Relaxed structures: Mg2CuAl

Films of Mg2CuAl were cut with (0001) or (11-20) faces. Each has the bulk's composition, and bare surfaces. Indices refer to the conventional cell of the ordered crystal (P63/mmc). The in-plane lattice was held at the bulk's, and all atoms relaxed.

The (0001) surface of Mg2CuAl (P63/mmc), 12.6 Å film, relaxed in r2SCAN:
12
Lattice="4.3583 0 0 -2.1792 3.7744 0 0 0 24.2433" pbc="T T F"
Mg 0 2.516 6.539
Al 0 0 7.914
Cu 2.179 1.258 7.911
Mg 0 2.516 9.339
Mg 2.179 1.258 10.699
Al 0 0 12.122
Cu 0 2.516 12.122
Mg 2.179 1.258 13.544
Mg 0 2.516 14.905
Al 0 0 16.329
Cu 2.179 1.258 16.333
Mg 0 2.516 17.704

The (0001) surface of Mg2CuAl (P63/mmc), 12.6 Å film, relaxed in PBEsol:
12
Lattice="4.3501 0 0 -2.1751 3.7673 0 0 0 24.2433" pbc="T T F"
Mg 0 2.512 6.537
Al 0 0 7.932
Cu 2.175 1.256 7.926
Mg 0 2.512 9.352
Mg 2.175 1.256 10.698
Al 0 0 12.122
Cu 0 2.512 12.122
Mg 2.175 1.256 13.545
Mg 0 2.512 14.891
Al 0 0 16.311
Cu 2.175 1.256 16.317
Mg 0 2.512 17.707

The (11-20) surface of Mg2CuAl (P63/mmc), 10.9 Å film, relaxed in r2SCAN:
40
Lattice="8.4276 0 0 0 7.5489 0 0 0 21.7041" pbc="T T F"
Mg 0.619 1.378 6.195
Mg 3.595 1.378 6.195
Mg 4.833 6.171 6.195
Mg 7.808 6.171 6.195
Al 6.321 3.583 6.411
Al 2.107 3.966 6.411
Cu 6.321 1.139 6.612
Cu 2.107 6.41 6.612
Al 2.107 0.184 8.618
Mg 4.872 2.444 8.607
Mg 7.769 2.444 8.607
Mg 0.659 5.105 8.607
Mg 3.555 5.105 8.607
Al 6.321 7.365 8.618
Cu 2.107 2.654 8.69
Cu 6.321 4.895 8.69
Cu 6.321 1.141 10.852
Mg 0.682 1.307 10.852
Mg 3.531 1.307 10.852
Al 6.321 3.648 10.852
Al 2.107 3.901 10.852
Mg 4.896 6.242 10.852
Mg 7.745 6.242 10.852
Cu 2.107 6.408 10.852
Cu 2.107 2.654 13.014
Cu 6.321 4.895 13.014
Al 2.107 0.184 13.086
Mg 4.872 2.444 13.097
Mg 7.769 2.444 13.097
Mg 0.659 5.105 13.097
Mg 3.555 5.105 13.097
Al 6.321 7.365 13.086
Cu 6.321 1.139 15.092
Cu 2.107 6.41 15.092
Al 6.321 3.583 15.293
Al 2.107 3.966 15.293
Mg 0.619 1.378 15.509
Mg 3.595 1.378 15.509
Mg 4.833 6.171 15.509
Mg 7.808 6.171 15.509

The (11-20) surface of Mg2CuAl (P63/mmc), 10.9 Å film, relaxed in PBEsol:
40
Lattice="8.4064 0 0 0 7.5346 0 0 0 21.7041" pbc="T T F"
Mg 0.61 1.374 6.172
Mg 3.593 1.374 6.172
Mg 4.814 6.16 6.172
Mg 7.796 6.16 6.172
Al 6.305 3.577 6.406
Al 2.102 3.957 6.406
Cu 6.305 1.128 6.605
Cu 2.102 6.406 6.605
Al 2.102 0.195 8.615
Mg 4.85 2.43 8.596
Mg 7.76 2.43 8.596
Mg 0.647 5.104 8.596
Mg 3.556 5.104 8.596
Al 6.305 7.339 8.615
Cu 2.102 2.665 8.69
Cu 6.305 4.87 8.69
Cu 6.305 1.124 10.852
Mg 0.673 1.312 10.852
Mg 3.53 1.312 10.852
Al 6.305 3.625 10.852
Al 2.102 3.91 10.852
Mg 4.876 6.223 10.852
Mg 7.733 6.223 10.852
Cu 2.102 6.411 10.852
Cu 2.102 2.665 13.014
Cu 6.305 4.87 13.014
Al 2.102 0.195 13.089
Mg 4.85 2.43 13.108
Mg 7.76 2.43 13.108
Mg 0.647 5.104 13.108
Mg 3.556 5.104 13.108
Al 6.305 7.339 13.089
Cu 6.305 1.128 15.099
Cu 2.102 6.406 15.099
Al 6.305 3.577 15.298
Al 2.102 3.957 15.298
Mg 0.61 1.374 15.532
Mg 3.593 1.374 15.532
Mg 4.814 6.16 15.532
Mg 7.796 6.16 15.532
